Ru2Rh4CoPtAl8 (I4mm)

Ru2Rh4CoPtAl8 was built from RuRh2CoAl4 (P4mm; itself made from RuAl by substitution) by replacing 50% of the Co by Pt in an ordered pattern.

Method
Structure relaxed by PBEsol in the program VASP. Also run on that structure: r2SCAN (VASP). Relaxed separately: the machine-learned potential PET-OMat-S.

Computing times, on virtual CPUs of a shared server
Method | k-points | One run
PBEsol (VASP) | 7×7×7 | 3.5 min on 12 CPUs
r2SCAN (VASP) | 7×7×7 | 8.4 min on 16 CPUs
PET-OMat-S | n/a | under 1 s on 1 CPU
One run is the wall time to compute the 16-atom cell from scratch, at fixed geometry with those k-points, plus any analysis of its bands, orbitals and charges, which differs between methods.

The density of states is a broadened average over interpolated bands, and can be 20% or more from the value at the Fermi level itself. The spins were started parallel, and another order may lie lower.

Structure
data_Ru2Rh4CoPtAl8
_symmetry_space_group_name_H-M 'I4mm'
_symmetry_Int_Tables_number 107
_cell_length_a 4.21
_cell_length_b 4.21
_cell_length_c 23.578
_cell_angle_alpha 90
_cell_angle_beta 90
_cell_angle_gamma 90
loop_
_atom_site_label
_atom_site_fract_x
_atom_site_fract_y
_atom_site_fract_z
Al1 0 0.5 0.0006
Al2 0 0.5 0.3738
Al3 0 0.5 0.2481
Al4 0 0.5 0.1276
Pt1 0 0 0.3127
Co1 0 0 0.8135
Ru1 0 0 0.188
Ru2 0 0 0.6889
Rh1 0 0 0.4369
Rh2 0 0 0.9361
Rh3 0 0 0.0619
Rh4 0 0 0.5619

Stability
At 0 K, PET-OMat-S finds no imaginary vibration in a supercell of 64 atoms.

Properties
Property | Method and value
Formation energy (eV/atom) | PBEsol gives −0.929, PET-OMat-S gives −0.922
Spin moment per atom (μB) | PBEsol gives 0.02, r2SCAN gives 0.05
Volume per atom (Å³) | PBEsol gives 13.06, PET-OMat-S gives 13.44
Bulk modulus (GPa) | PET-OMat-S gives 187
Density of states within 0.4 eV of E_F (states/eV per atom) | PBEsol gives 0.30, r2SCAN gives 0.24

It has no band gap in PBEsol, and the states at the Fermi level are mainly Rh d, Co d and Ru d.